Relaxed structures: ScTi3

In ScTi3, every Sc atom was replaced by Y, Zr or Hf. Each began in the structure of ScTi3, and the atoms and the lattice relaxed within its symmetry.

ScTi3 (Cmcm), relaxed in r2SCAN+SOC:
{"group": "Cmcm", "cell": {"a": 6.083, "b": 10.502, "c": 4.707}, "sites": [["Sc", "4c", 0, 0.087, 0.75], ["Ti", "4c", 0, 0.4178, 0.25], ["Ti", "8g", 0.2404, 0.3321, 0.75]]}

YTi3 (Cmcm), relaxed in PBEsol:
{"group": "Cmcm", "cell": {"a": 6.21, "b": 10.583, "c": 4.78}, "sites": [["Ti", "4c", 0, 0.4157, 0.25], ["Ti", "8g", 0.2309, 0.3326, 0.75], ["Y", "4c", 0, 0.091, 0.75]]}

YTi3 (Cmcm), relaxed in r2SCAN+SOC:
{"group": "Cmcm", "cell": {"a": 6.295, "b": 10.763, "c": 4.827}, "sites": [["Ti", "4c", 0, 0.4153, 0.25], ["Ti", "8g", 0.2328, 0.3314, 0.75], ["Y", "4c", 0, 0.0905, 0.75]]}

ZrTi3 (Cmcm), relaxed in r2SCAN:
{"group": "Cmcm", "cell": {"a": 6.059, "b": 10.442, "c": 4.772}, "sites": [["Ti", "4c", 0, 0.4145, 0.25], ["Ti", "8g", 0.2446, 0.3319, 0.75], ["Zr", "4c", 0, 0.088, 0.75]]}

ZrTi3 (Cmcm), relaxed in PBEsol:
{"group": "Cmcm", "cell": {"a": 5.979, "b": 10.286, "c": 4.734}, "sites": [["Ti", "4c", 0, 0.414, 0.25], ["Ti", "8g", 0.2441, 0.3328, 0.75], ["Zr", "4c", 0, 0.0886, 0.75]]}

ZrTi3 (Cmcm), relaxed in r2SCAN+SOC:
{"group": "Cmcm", "cell": {"a": 6.059, "b": 10.442, "c": 4.772}, "sites": [["Ti", "4c", 0, 0.4145, 0.25], ["Ti", "8g", 0.2446, 0.332, 0.75], ["Zr", "4c", 0, 0.0881, 0.75]]}

HfTi3 (Cmcm), relaxed in r2SCAN:
{"group": "Cmcm", "cell": {"a": 6.026, "b": 10.41, "c": 4.746}, "sites": [["Hf", "4c", 0, 0.0874, 0.75], ["Ti", "4c", 0, 0.4147, 0.25], ["Ti", "8g", 0.2463, 0.3323, 0.75]]}

HfTi3 (Cmcm), relaxed in PBEsol:
{"group": "Cmcm", "cell": {"a": 5.953, "b": 10.283, "c": 4.705}, "sites": [["Hf", "4c", 0, 0.0875, 0.75], ["Ti", "4c", 0, 0.4147, 0.25], ["Ti", "8g", 0.2461, 0.3325, 0.75]]}

HfTi3 (Cmcm), relaxed in r2SCAN+SOC:
{"group": "Cmcm", "cell": {"a": 6.023, "b": 10.401, "c": 4.747}, "sites": [["Hf", "4c", 0, 0.0875, 0.75], ["Ti", "4c", 0, 0.4147, 0.25], ["Ti", "8g", 0.2465, 0.3324, 0.75]]}

YTi3 (Cmcm), held on the lattice of ScTi3, relaxed in r2SCAN:
{"group": "Cmcm", "cell": {"a": 6.09, "b": 10.492, "c": 4.705}, "sites": [["Ti", "4c", 0, 0.4159, 0.25], ["Ti", "8g", 0.2352, 0.3304, 0.75], ["Y", "4c", 0, 0.0894, 0.75]]}

YTi3 (Cmcm), held on the lattice of ScTi3, relaxed in PBEsol:
{"group": "Cmcm", "cell": {"a": 6.001, "b": 10.359, "c": 4.657}, "sites": [["Ti", "4c", 0, 0.4165, 0.25], ["Ti", "8g", 0.2342, 0.3308, 0.75], ["Y", "4c", 0, 0.0894, 0.75]]}

YTi3 (Cmcm), held on the lattice of ScTi3, relaxed in r2SCAN+SOC:
{"group": "Cmcm", "cell": {"a": 6.083, "b": 10.502, "c": 4.707}, "sites": [["Ti", "4c", 0, 0.416, 0.25], ["Ti", "8g", 0.2353, 0.3302, 0.75], ["Y", "4c", 0, 0.0892, 0.75]]}
